Relaxed structures: SnSi2

In SnSi2, every Sn atom was replaced by C, Ge or Pb. Each began in the structure of SnSi2, and the atoms and the lattice relaxed within its symmetry.

SnSi2 (P3m1), relaxed in r2SCAN (VASP):
{"group": "P3m1", "cell": {"a": 4.114, "c": 10.114}, "sites": [["Si", "1a", 0, 0, 0.5016], ["Si", "1a", 0, 0, 0.7336], ["Si", "1b", "1/3", "2/3", 0.0821], ["Si", "1c", "2/3", "1/3", 0.4323], ["Sn", "1b", "1/3", "2/3", 0.8261], ["Sn", "1c", "2/3", "1/3", 0.1744]]}

SnSi2 (P3m1), relaxed in LDA (GPAW):
{"group": "P3m1", "cell": {"a": 4.074, "c": 10.009}, "sites": [["Si", "1a", 0, 0, 0.5008], ["Si", "1a", 0, 0, 0.7339], ["Si", "1b", "1/3", "2/3", 0.0822], ["Si", "1c", "2/3", "1/3", 0.4323], ["Sn", "1b", "1/3", "2/3", 0.8263], ["Sn", "1c", "2/3", "1/3", 0.1746]]}

SnSi2 (P3m1), relaxed in LAK (VASP):
{"group": "P3m1", "cell": {"a": 4.159, "c": 10.228}, "sites": [["Si", "1a", 0, 0, 0.5024], ["Si", "1a", 0, 0, 0.7326], ["Si", "1b", "1/3", "2/3", 0.0822], ["Si", "1c", "2/3", "1/3", 0.433], ["Sn", "1b", "1/3", "2/3", 0.8254], ["Sn", "1c", "2/3", "1/3", 0.1745]]}

CSi2 (P3m1), relaxed in r2SCAN (VASP):
{"group": "P3m1", "cell": {"a": 3.218, "c": 8.542}, "sites": [["C", "1b", "1/3", "2/3", 0.8562], ["C", "1c", "2/3", "1/3", 0.147], ["Si", "1a", 0, 0, 0.5126], ["Si", "1a", 0, 0, 0.7876], ["Si", "1b", "1/3", "2/3", 0.0786], ["Si", "1c", "2/3", "1/3", 0.368]]}

CSi2 (P3m1), relaxed in LAK (VASP):
{"group": "P3m1", "cell": {"a": 3.284, "c": 8.441}, "sites": [["C", "1b", "1/3", "2/3", 0.8547], ["C", "1c", "2/3", "1/3", 0.1489], ["Si", "1a", 0, 0, 0.507], ["Si", "1a", 0, 0, 0.7849], ["Si", "1b", "1/3", "2/3", 0.0801], ["Si", "1c", "2/3", "1/3", 0.3744]]}

GeSi2 (P3m1), relaxed in r2SCAN (VASP):
{"group": "P3m1", "cell": {"a": 3.895, "c": 9.539}, "sites": [["Ge", "1b", "1/3", "2/3", 0.8319], ["Ge", "1c", "2/3", "1/3", 0.168], ["Si", "1a", 0, 0, 0.5001], ["Si", "1a", 0, 0, 0.7466], ["Si", "1b", "1/3", "2/3", 0.0832], ["Si", "1c", "2/3", "1/3", 0.4202]]}

GeSi2 (P3m1), relaxed in LAK (VASP):
{"group": "P3m1", "cell": {"a": 3.929, "c": 9.617}, "sites": [["Ge", "1b", "1/3", "2/3", 0.8317], ["Ge", "1c", "2/3", "1/3", 0.1677], ["Si", "1a", 0, 0, 0.5004], ["Si", "1a", 0, 0, 0.7459], ["Si", "1b", "1/3", "2/3", 0.0832], ["Si", "1c", "2/3", "1/3", 0.421]]}

PbSi2 (P3m1), relaxed in r2SCAN (VASP):
{"group": "P3m1", "cell": {"a": 4.192, "c": 10.327}, "sites": [["Pb", "1b", "1/3", "2/3", 0.8244], ["Pb", "1c", "2/3", "1/3", 0.177], ["Si", "1a", 0, 0, 0.5017], ["Si", "1a", 0, 0, 0.7285], ["Si", "1b", "1/3", "2/3", 0.0814], ["Si", "1c", "2/3", "1/3", 0.4369]]}

PbSi2 (P3m1), relaxed in PBEsol (VASP):
{"group": "P3m1", "cell": {"a": 4.177, "c": 10.322}, "sites": [["Pb", "1b", "1/3", "2/3", 0.8247], ["Pb", "1c", "2/3", "1/3", 0.1781], ["Si", "1a", 0, 0, 0.5008], ["Si", "1a", 0, 0, 0.7278], ["Si", "1b", "1/3", "2/3", 0.0811], ["Si", "1c", "2/3", "1/3", 0.4375]]}

PbSi2 (P3m1), relaxed in LDA (GPAW):
{"group": "P3m1", "cell": {"a": 4.144, "c": 10.221}, "sites": [["Pb", "1b", "1/3", "2/3", 0.8248], ["Pb", "1c", "2/3", "1/3", 0.1777], ["Si", "1a", 0, 0, 0.5006], ["Si", "1a", 0, 0, 0.7285], ["Si", "1b", "1/3", "2/3", 0.0813], ["Si", "1c", "2/3", "1/3", 0.437]]}

PbSi2 (P3m1), relaxed in LAK (VASP):
{"group": "P3m1", "cell": {"a": 4.242, "c": 10.469}, "sites": [["Pb", "1b", "1/3", "2/3", 0.8237], ["Pb", "1c", "2/3", "1/3", 0.1768], ["Si", "1a", 0, 0, 0.503], ["Si", "1a", 0, 0, 0.7275], ["Si", "1b", "1/3", "2/3", 0.0815], ["Si", "1c", "2/3", "1/3", 0.4376]]}

GeSi2 (P3m1), held on the lattice of SnSi2, relaxed in r2SCAN (VASP):
{"group": "P3m1", "cell": {"a": 4.115, "c": 10.109}, "sites": [["Ge", "1b", "1/3", "2/3", 0.8313], ["Ge", "1c", "2/3", "1/3", 0.1679], ["Si", "1a", 0, 0, 0.5009], ["Si", "1a", 0, 0, 0.7461], ["Si", "1b", "1/3", "2/3", 0.0831], ["Si", "1c", "2/3", "1/3", 0.4206]]}

GeSi2 (P3m1), held on the lattice of SnSi2, relaxed in LAK (VASP):
{"group": "P3m1", "cell": {"a": 4.16, "c": 10.223}, "sites": [["Ge", "1b", "1/3", "2/3", 0.8307], ["Ge", "1c", "2/3", "1/3", 0.1681], ["Si", "1a", 0, 0, 0.5014], ["Si", "1a", 0, 0, 0.7449], ["Si", "1b", "1/3", "2/3", 0.0833], ["Si", "1c", "2/3", "1/3", 0.4217]]}
